NiO2F2 (P-1)

NiO2F2 was modelled from PdO2F2 (P-1) by replacing Pd by Ni.

r2SCAN+rVV10: meta-GGA DFT (our DFT code), gave the structure
G0W0@r2SCAN: many-body GW (VASP), at the r2SCAN+rVV10 geometry

Computing times, on virtual CPUs of a shared AMD EPYC server
Method | k-points | One run
r2SCAN+rVV10 (our DFT code) | 5×5×4 | 42 s on 1 CPU
r2SCAN+rVV10 (our DFT code, second run) | 5×5×4 | 27 s on 1 CPU
TASK (VASP) | 5×5×4 | not given
DD-r2SCANH (our DFT code) | 3×3×3 | 48 s on 1 CPU
HSE06 (VASP) | 3×3×3 | not given
G0W0@r2SCAN (VASP) | 3×3×3 | not given
evGW@r2SCAN (VASP) | 3×3×2 | not given
One run is the wall time to compute the 10-atom cell from scratch, at fixed geometry with those k-points, plus any analysis of its bands, orbitals and charges, which differs between methods. One run of DD-r2SCANH (our DFT code) leaves out the run for its permittivity.

The G0W0@r2SCAN k-mesh misses a band edge, which was reached by a step of 0.11 eV along the r2SCAN+rVV10 bands. The properties listed below are for a state with no moment on Ni.

Property | r2SCAN+rVV10 | G0W0@r2SCAN
Band gap (eV) | 1.02 | 2.23
Formation energy (eV/atom) | −1.178 | n/a
Volume per atom (Å³) | 10.76 | n/a

In r2SCAN+rVV10 the gap is nearly direct; the valence edge is mainly O p and Ni d; the conduction edge is mainly Ni d and O p. evGW@r2SCAN tends to overestimate gaps. The self-consistent evGW@r2SCAN in the program VASP gives a band gap of 3.37 eV.

At 0 K, r2SCAN+rVV10 finds no imaginary vibration at the zone centre.

The crystal is triclinic (P-1). Its primitive cell in JSON:
{"lattice_angstrom": [[4.7123, -0.0881, -0.041], [1.709, 4.5754, -0.0398], [0.1697, 1.8692, 4.9448]], "species": ["O", "O", "O", "O", "F", "F", "F", "F", "Ni", "Ni"], "fractional": [[0.1792, 0.6792, 0.5826], [0.8208, 0.3208, 0.4174], [0.2882, 0.8694, 0.4237], [0.7118, 0.1306, 0.5763], [0.2109, 0.0403, 0.8727], [0.7891, 0.9597, 0.1273], [0.2387, 0.4382, 0.1322], [0.7613, 0.5618, 0.8678], [0.0145, 0.1899, 0.1522], [0.9855, 0.8101, 0.8478]]}